Relaxed structures: Sn

A uniaxial stress strained pure Sn along [110]. Positive strain is tensile. The atoms and the rest of the lattice relaxed, so that the only stress is the imposed one.

Sn (I41/amd), -0.8% uniaxial strain along [110], relaxed in PBE (VASP):
{"group": "Fddd", "origin": 2, "cell": {"a": 3.233, "b": 8.321, "c": 8.416}, "sites": [["Sn", "8a", 0.125, 0.125, 0.125]]}

Sn (I41/amd), -1.6% uniaxial strain along [110], relaxed in PBE (VASP):
{"group": "Fddd", "origin": 2, "cell": {"a": 3.238, "b": 8.254, "c": 8.444}, "sites": [["Sn", "8a", 0.125, 0.125, 0.125]]}

Sn (I41/amd), -2.4% uniaxial strain along [110], relaxed in PBE (VASP):
{"group": "Fddd", "origin": 2, "cell": {"a": 3.244, "b": 8.187, "c": 8.47}, "sites": [["Sn", "8a", 0.125, 0.125, 0.125]]}

Sn (I41/amd), -2.4% uniaxial strain along [110], other dimensions held, relaxed in PBE (VASP):
{"group": "Fddd", "origin": 2, "cell": {"a": 3.228, "b": 8.187, "c": 8.389}, "sites": [["Sn", "8a", 0.125, 0.125, 0.125]]}
